Relaxed structures: Rh5PtAl6

In Rh5PtAl6, one Al atom in 18 (next to 6 Al, 1 Pt and 7 Rh) was replaced by Zn, Ga or Sn. All runs used one cell of 36 atoms, in which the atoms and the lattice relaxed.

Rh5PtAl6 (C2/m), relaxed in r2SCAN:
{"group": "C2/m", "cell": {"a": 4.143, "b": 12.422, "c": 6.258, "beta": 90.04}, "sites": [["Al", "4i", 0, 0.5, 0.2433], ["Al", "8j", 0, 0.1685, 0.2466], ["Pt", "2c", 0, 0, 0.5], ["Rh", "2a", 0, 0, 0], ["Rh", "4g", 0, 0.334, 0], ["Rh", "4h", 0, 0.3342, 0.5]]}

Rh5PtAl6 (C2/m), relaxed in PBEsol:
{"group": "C2/m", "cell": {"a": 4.127, "b": 12.372, "c": 6.272, "beta": 90.04}, "sites": [["Al", "4i", 0, 0.5, 0.2433], ["Al", "8j", 0, 0.1685, 0.2466], ["Pt", "2c", 0, 0, 0.5], ["Rh", "2a", 0, 0, 0], ["Rh", "4g", 0, 0.334, 0], ["Rh", "4h", 0, 0.3343, 0.5]]}

Zn substituting for Al (next to 6 Al, 1 Pt and 7 Rh) in Rh5PtAl6 (C2/m), 1 in 18, relaxed in r2SCAN:
36
Lattice="-4.1652 -0.0014 6.1889 6.2435 -6.24 -0.0014 6.2489 6.2453 -0.0007" pbc="T T T"
Rh 6.243 -2.07 0.01
Rh 10.412 -2.066 -0.001
Rh -0.001 0 0.009
Rh 4.166 0 0.006
Rh 2.082 2.073 0.01
Al 6.236 -4.138 1.528
Al 4.147 -2.115 1.529
Al 8.328 -2.09 1.524
Al 2.081 -0.008 1.507
Al 6.26 0.017 1.504
Al 10.396 0.018 1.505
Al 4.173 2.104 1.523
Zn 8.329 2.106 1.529
Al 6.263 4.129 1.523
Rh 4.177 -4.17 3.124
Rh 2.08 -2.052 3.12
Rh 6.242 -2.066 3.089
Pt -0.004 -0.002 3.089
Pt 4.166 0.002 3.084
Pt 8.329 -0.01 3.111
Rh 2.084 2.072 3.083
Rh 6.23 2.073 3.108
Rh 4.168 4.174 3.082
Al 2.076 -4.139 4.661
Al -0.002 -2.1 4.662
Al 4.162 -2.095 4.668
Al -2.082 -0.004 4.687
Al 2.079 -0.004 4.676
Al 6.246 0.002 4.68
Al -0.001 2.101 4.661
Al 4.168 2.104 4.662
Al 2.083 4.146 4.655
Rh -2.084 -2.061 6.167
Rh 4.163 -0.013 6.165
Rh 2.067 2.073 6.157
Rh 6.263 2.075 6.172

Zn substituting for Al (next to 6 Al, 1 Pt and 7 Rh) in Rh5PtAl6 (C2/m), 1 in 18, relaxed in PBEsol:
36
Lattice="-4.1469 0.0014 6.2034 6.2207 -6.2172 -0.0012 6.2178 6.2143 -0.0004" pbc="T T T"
Rh 6.217 -2.064 0.011
Rh 10.369 -2.064 0.001
Rh -0.001 -0.001 0.009
Rh 4.148 -0.003 0.007
Rh 2.071 2.063 0.01
Al 6.212 -4.123 1.531
Al 4.128 -2.112 1.532
Al 8.293 -2.087 1.528
Al 2.072 -0.01 1.51
Al 6.236 0.015 1.507
Al 10.349 0.013 1.508
Al 4.154 2.093 1.527
Zn 8.291 2.091 1.534
Al 6.236 4.104 1.527
Rh 4.16 -4.157 3.132
Rh 6.217 -2.059 3.096
Rh 2.073 -2.045 3.128
Pt -0.004 -0.002 3.095
Pt 4.148 -0.001 3.091
Pt 8.293 -0.014 3.118
Rh 2.074 2.06 3.09
Rh 6.202 2.059 3.116
Rh 4.148 4.156 3.089
Al 2.07 -4.122 4.671
Al -0.001 -2.09 4.673
Al 4.146 -2.09 4.679
Al -2.072 -0.003 4.699
Al 2.07 -0.005 4.687
Al 6.22 -0.003 4.691
Al -0.002 2.093 4.672
Al 4.148 2.093 4.674
Al 2.071 4.127 4.665
Rh -2.074 -2.052 6.181
Rh 4.145 -0.014 6.179
Rh 2.059 2.063 6.171
Rh 6.233 2.062 6.186

Ga substituting for Al (next to 6 Al, 1 Pt and 7 Rh) in Rh5PtAl6 (C2/m), 1 in 18, relaxed in r2SCAN:
36
Lattice="-4.1427 -0.0004 6.2745 6.2109 -6.2073 -0.0016 6.2109 6.2072 -0.0025" pbc="T T T"
Rh 6.21 -2.06 0.004
Rh -0.001 0 0.005
Rh 4.142 0 -0.002
Rh 2.071 2.061 0.006
Al 6.206 -4.116 1.548
Al 4.143 -2.088 1.547
Al 8.281 -2.088 1.544
Al 2.07 -0.005 1.525
Al 6.209 -0.002 1.524
Al 10.352 -0.003 1.524
Al 4.145 2.091 1.543
Ga 8.281 2.097 1.541
Al 6.208 4.119 1.543
Rh 4.138 -4.15 3.148
Rh 2.069 -2.058 3.146
Rh 6.207 -2.059 3.136
Pt -0.002 0 3.136
Pt 4.14 -0.001 3.131
Pt 8.28 -0.008 3.148
Rh 2.069 2.058 3.129
Rh 6.212 2.057 3.136
Rh 4.142 4.149 3.127
Al 2.067 -4.117 4.743
Al -0.001 -2.091 4.726
Al 4.138 -2.089 4.73
Al 2.069 -0.003 4.743
Al 6.208 0 4.746
Al -0.003 2.091 4.726
Al 4.142 2.092 4.705
Al 2.068 4.117 4.721
Al -2.071 -0.001 4.751
Rh -2.072 -2.059 6.263
Rh 6.21 -2.061 6.27
Rh 4.138 0 6.267
Rh 2.069 2.06 6.26
Rh 6.208 2.06 6.269

Ga substituting for Al (next to 6 Al, 1 Pt and 7 Rh) in Rh5PtAl6 (C2/m), 1 in 18, relaxed in PBEsol:
36
Lattice="-4.1265 -0.0004 6.2862 6.1869 -6.1828 -0.0015 6.1868 6.1828 -0.0024" pbc="T T T"
Rh 6.186 -2.052 0.004
Rh -0.001 0 0.004
Rh 4.126 0 -0.001
Rh 2.063 2.053 0.006
Al 4.126 -2.081 1.549
Al 8.249 -2.08 1.547
Al 2.062 -0.004 1.528
Al 6.186 -0.002 1.528
Al 10.312 -0.002 1.527
Al 4.128 2.083 1.546
Ga 8.249 2.089 1.545
Al 6.185 4.102 1.546
Al 6.183 -4.099 1.551
Rh 6.183 -2.05 3.141
Pt -0.001 0 3.142
Pt 4.124 -0.001 3.138
Rh 2.061 2.049 3.135
Rh 6.188 2.047 3.142
Rh 4.126 4.134 3.134
Rh 4.121 -4.135 3.152
Rh 2.062 -2.049 3.151
Pt 8.248 -0.008 3.153
Al -0.001 -2.083 4.734
Al 4.123 -2.082 4.739
Al -0.002 2.083 4.735
Al 4.125 2.084 4.715
Al 2.06 4.1 4.73
Al 2.059 -4.1 4.75
Al -2.062 -0.001 4.76
Al 2.06 -0.003 4.752
Al 6.184 -0.001 4.755
Rh -2.064 -2.052 6.275
Rh 6.186 -2.053 6.282
Rh 4.122 0.001 6.279
Rh 2.061 2.052 6.273
Rh 6.184 2.052 6.28

Sn substituting for Al (next to 6 Al, 1 Pt and 7 Rh) in Rh5PtAl6 (C2/m), 1 in 18, relaxed in r2SCAN:
36
Lattice="-4.1412 -0.0019 6.3801 6.2066 -6.2024 -0.0015 6.2064 6.2022 -0.0053" pbc="T T T"
Rh 6.209 -2.054 0.008
Rh 10.342 -2.064 -0.005
Rh 0.002 0 0.002
Rh 4.139 0.004 0.019
Rh 2.074 2.06 0.033
Al 2.067 -0.016 1.55
Al 10.356 -0.021 1.533
Al 6.193 -4.112 1.565
Al 4.163 -2.068 1.569
Al 8.275 -2.07 1.567
Al 6.195 -0.021 1.555
Al 4.15 2.091 1.575
Sn 8.275 2.086 1.575
Al 6.18 4.136 1.563
Rh 4.159 -4.15 3.249
Rh 6.204 -2.063 3.182
Pt -0.004 0.003 3.168
Pt 4.133 -0.004 3.182
Rh 2.062 2.056 3.152
Rh 6.185 2.053 3.239
Rh 4.136 4.148 3.17
Rh 2.067 -2.034 3.252
Pt 8.278 -0.042 3.273
Al 4.118 2.095 4.75
Al -0.001 -2.069 4.805
Al 4.142 -2.102 4.811
Al -2.05 0.01 4.84
Al 2.045 0.004 4.815
Al 6.203 -0.02 4.824
Al -0.005 2.082 4.805
Al 2.056 4.097 4.798
Al 2.084 -4.11 4.85
Rh 4.13 -0.019 6.301
Rh 2.041 2.056 6.32
Rh 6.223 2.059 6.321
Rh 4.133 4.165 6.312

Sn substituting for Al (next to 6 Al, 1 Pt and 7 Rh) in Rh5PtAl6 (C2/m), 1 in 18, relaxed in PBEsol:
36
Lattice="-4.1253 -0.002 6.3899 6.183 -6.1789 -0.0013 6.1828 6.1787 -0.0054" pbc="T T T"
Rh 10.303 -2.057 -0.001
Rh 6.186 -2.046 0.006
Rh 0.002 -0.001 0
Rh 4.124 0.004 0.021
Rh 2.067 2.052 0.034
Al 10.316 -0.019 1.536
Al 6.168 -4.096 1.565
Al 4.146 -2.061 1.57
Al 8.243 -2.063 1.57
Al 2.059 -0.017 1.552
Al 6.172 -0.019 1.558
Al 4.135 2.083 1.58
Sn 8.244 2.08 1.578
Al 6.158 4.119 1.567
Rh 6.18 -2.054 3.184
Pt -0.004 0.004 3.173
Pt 4.117 -0.005 3.189
Rh 2.053 2.047 3.156
Rh 6.163 2.044 3.247
Rh 4.121 4.134 3.177
Rh 4.144 -4.136 3.252
Rh 2.06 -2.025 3.258
Pt 8.247 -0.042 3.277
Al -0.001 -2.06 4.812
Al 4.128 -2.095 4.819
Al -2.042 0.011 4.847
Al 2.037 0.005 4.822
Al 6.179 -0.022 4.831
Al -0.004 2.076 4.812
Al 4.1 2.087 4.759
Al 2.047 4.08 4.804
Al 2.078 -4.095 4.856
Rh 4.114 -0.019 6.312
Rh 2.033 2.048 6.331
Rh 6.198 2.051 6.326
Rh 4.117 4.149 6.32
